Relaxed structures: Hf2TiSiO8

In Hf2TiSiO8, every Ti atom was replaced by Ge, Zr or W. Each began in the structure of Hf2TiSiO8, and the atoms and the lattice relaxed within its symmetry.

Hf2TiSiO8 (I-4m2), relaxed in PBE (SIESTA):
{"group": "I-4m2", "cell": {"a": 6.721, "c": 6.233}, "sites": [["Hf", "2a", 0, 0, 0], ["Hf", "2c", 0, 0.5, 0.25], ["O", "8i", 0, 0.1927, 0.2991], ["O", "8i", 0, 0.3161, 0.9277], ["Si", "2d", 0, 0.5, 0.75], ["Ti", "2b", 0, 0, 0.5]]}

Hf2GeSiO8 (I-4m2), relaxed in LAK (VASP):
{"group": "I-4m2", "cell": {"a": 6.635, "c": 6.147}, "sites": [["Ge", "2b", 0, 0, 0.5], ["Hf", "2a", 0, 0, 0], ["Hf", "2c", 0, 0.5, 0.25], ["O", "8i", 0, 0.1895, 0.304], ["O", "8i", 0, 0.3167, 0.9273], ["Si", "2d", 0, 0.5, 0.75]]}

Hf2GeSiO8 (I-4m2), relaxed in PBE (SIESTA):
{"group": "I-4m2", "cell": {"a": 6.689, "c": 6.198}, "sites": [["Ge", "2b", 0, 0, 0.5], ["Hf", "2a", 0, 0, 0], ["Hf", "2c", 0, 0.5, 0.25], ["O", "8i", 0, 0.189, 0.2999], ["O", "8i", 0, 0.3169, 0.9306], ["Si", "2d", 0, 0.5, 0.75]]}

Hf2ZrSiO8 (I-4m2), unstable to distortion according to a learned potential, relaxed in r2SCAN (VASP):
{"group": "I-4m2", "cell": {"a": 6.692, "c": 6.414}, "sites": [["Hf", "2a", 0, 0, 0], ["Hf", "2c", 0, 0.5, 0.25], ["O", "8i", 0, 0.1974, 0.2806], ["O", "8i", 0, 0.3167, 0.9201], ["Si", "2d", 0, 0.5, 0.75], ["Zr", "2b", 0, 0, 0.5]]}

Hf2ZrSiO8 (I-4m2), unstable to distortion according to a learned potential, relaxed in LAK (VASP):
{"group": "I-4m2", "cell": {"a": 6.723, "c": 6.451}, "sites": [["Hf", "2a", 0, 0, 0], ["Hf", "2c", 0, 0.5, 0.25], ["O", "8i", 0, 0.1977, 0.2815], ["O", "8i", 0, 0.3173, 0.919], ["Si", "2d", 0, 0.5, 0.75], ["Zr", "2b", 0, 0, 0.5]]}

Hf2WSiO8 (I-4m2), unstable to distortion according to a learned potential, relaxed in r2SCAN (VASP):
{"group": "I-4m2", "cell": {"a": 6.637, "c": 6.374}, "sites": [["Hf", "2a", 0, 0, 0], ["Hf", "2c", 0, 0.5, 0.25], ["O", "8i", 0, 0.1909, 0.2837], ["O", "8i", 0, 0.3178, 0.9252], ["Si", "2d", 0, 0.5, 0.75], ["W", "2b", 0, 0, 0.5]]}

Hf2WSiO8 (I-4m2), unstable to distortion according to a learned potential, relaxed in PBEsol (VASP):
{"group": "I-4m2", "cell": {"a": 6.629, "c": 6.36}, "sites": [["Hf", "2a", 0, 0, 0], ["Hf", "2c", 0, 0.5, 0.25], ["O", "8i", 0, 0.1897, 0.2831], ["O", "8i", 0, 0.3179, 0.9284], ["Si", "2d", 0, 0.5, 0.75], ["W", "2b", 0, 0, 0.5]]}

Hf2WSiO8 (I-4m2), unstable to distortion according to a learned potential, relaxed in LAK (VASP):
{"group": "I-4m2", "cell": {"a": 6.673, "c": 6.419}, "sites": [["Hf", "2a", 0, 0, 0], ["Hf", "2c", 0, 0.5, 0.25], ["O", "8i", 0, 0.1911, 0.2836], ["O", "8i", 0, 0.3184, 0.9236], ["Si", "2d", 0, 0.5, 0.75], ["W", "2b", 0, 0, 0.5]]}

Hf2WSiO8 (I-4m2), unstable to distortion according to a learned potential, relaxed in PBE (SIESTA):
{"group": "I-4m2", "cell": {"a": 6.702, "c": 6.44}, "sites": [["Hf", "2a", 0, 0, 0], ["Hf", "2c", 0, 0.5, 0.25], ["O", "8i", 0, 0.1898, 0.2852], ["O", "8i", 0, 0.3179, 0.9277], ["Si", "2d", 0, 0.5, 0.75], ["W", "2b", 0, 0, 0.5]]}

Hf2ZrSiO8 (I-4m2), held on the lattice of Hf2TiSiO8, relaxed in r2SCAN (VASP):
{"group": "I-4m2", "cell": {"a": 6.651, "c": 6.172}, "sites": [["Hf", "2a", 0, 0, 0], ["Hf", "2c", 0, 0.5, 0.25], ["O", "8i", 0, 0.1988, 0.2798], ["O", "8i", 0, 0.3158, 0.9211], ["Si", "2d", 0, 0.5, 0.75], ["Zr", "2b", 0, 0, 0.5]]}

Hf2ZrSiO8 (I-4m2), held on the lattice of Hf2TiSiO8, relaxed in PBEsol (VASP):
{"group": "I-4m2", "cell": {"a": 6.652, "c": 6.147}, "sites": [["Hf", "2a", 0, 0, 0], ["Hf", "2c", 0, 0.5, 0.25], ["O", "8i", 0, 0.1985, 0.2795], ["O", "8i", 0, 0.3156, 0.9233], ["Si", "2d", 0, 0.5, 0.75], ["Zr", "2b", 0, 0, 0.5]]}

Hf2ZrSiO8 (I-4m2), held on the lattice of Hf2TiSiO8, relaxed in LAK (VASP):
{"group": "I-4m2", "cell": {"a": 6.682, "c": 6.218}, "sites": [["Hf", "2a", 0, 0, 0], ["Hf", "2c", 0, 0.5, 0.25], ["O", "8i", 0, 0.1988, 0.2806], ["O", "8i", 0, 0.3165, 0.9201], ["Si", "2d", 0, 0.5, 0.75], ["Zr", "2b", 0, 0, 0.5]]}

Hf2ZrSiO8 (I-4m2), held on the lattice of Hf2TiSiO8, relaxed in PBE (SIESTA):
{"group": "I-4m2", "cell": {"a": 6.721, "c": 6.233}, "sites": [["Hf", "2a", 0, 0, 0], ["Hf", "2c", 0, 0.5, 0.25], ["O", "8i", 0, 0.1981, 0.2806], ["O", "8i", 0, 0.3162, 0.9232], ["Si", "2d", 0, 0.5, 0.75], ["Zr", "2b", 0, 0, 0.5]]}
